Monoclinic Sn2CGe from first principles

This crystal was derived from Si2CGe (Cm; itself made from SiGe by substitution) by replacing Si by Sn.

The geometry is from PBE (420 eV cutoff) under symmetry constraints. Values from the machine-learned potential PET-OMat-S and r2SCAN follow a separate relaxation.

Computing times, on virtual CPUs of a shared Intel Xeon (Granite Rapids) server
Method | k-points | One run
PBE | 10×10×3 | 5.4 min on 2 CPUs
r2SCAN | 10×10×3 | 2 min on 4 CPUs
PET-OMat-S | n/a | under 1 s on 1 CPU
One run is the wall time to compute the 12-atom cell from scratch, at fixed geometry with those k-points, plus any analysis of its bands, orbitals and charges, which differs between methods.

The cell's proportions changed by 27% as it relaxed. The density of states is a broadened average over interpolated bands, and can be 20% or more from the value at the Fermi level itself. The formation energy's elemental references include diamond-cubic C.

Property | PBE | PET-OMat-S | r2SCAN
Formation energy (eV/atom) | 0.582 | 0.572 | 0.569
Volume per atom (Å³) | 22.47 | 22.46 | 21.75
Bulk modulus (GPa) | n/a | 66 | n/a
Density of states within 0.4 eV of E_F (states/eV per atom) | 0.14 | n/a | 0.08

It has no band gap in PBE.

At 0 K, PET-OMat-S finds no imaginary vibration in a supercell of 48 atoms. In PBE it is unstable against its elements.

The crystal is monoclinic (Cm). Its primitive cell in extended XYZ format, in Å:
12
Lattice="-6.5231 -1.9758 -0.06 -6.5231 1.9758 -0.06 4.7956 0 -10.4186" pbc="T T T"
C -8.211 0 -5.74
C 1.172 0 -7.077
C -4.621 0 -4.262
Sn -0.168 0 -0.011
Sn -6.858 0 -3.951
Sn -10.497 0 -5.37
Sn -1.044 0 -6.685
Sn -4.946 0 -8.291
Sn -3.731 0 -2.192
Ge -1.139 0 -2.42
Ge -2.413 0 -8.92
Ge -10.645 0 -0.5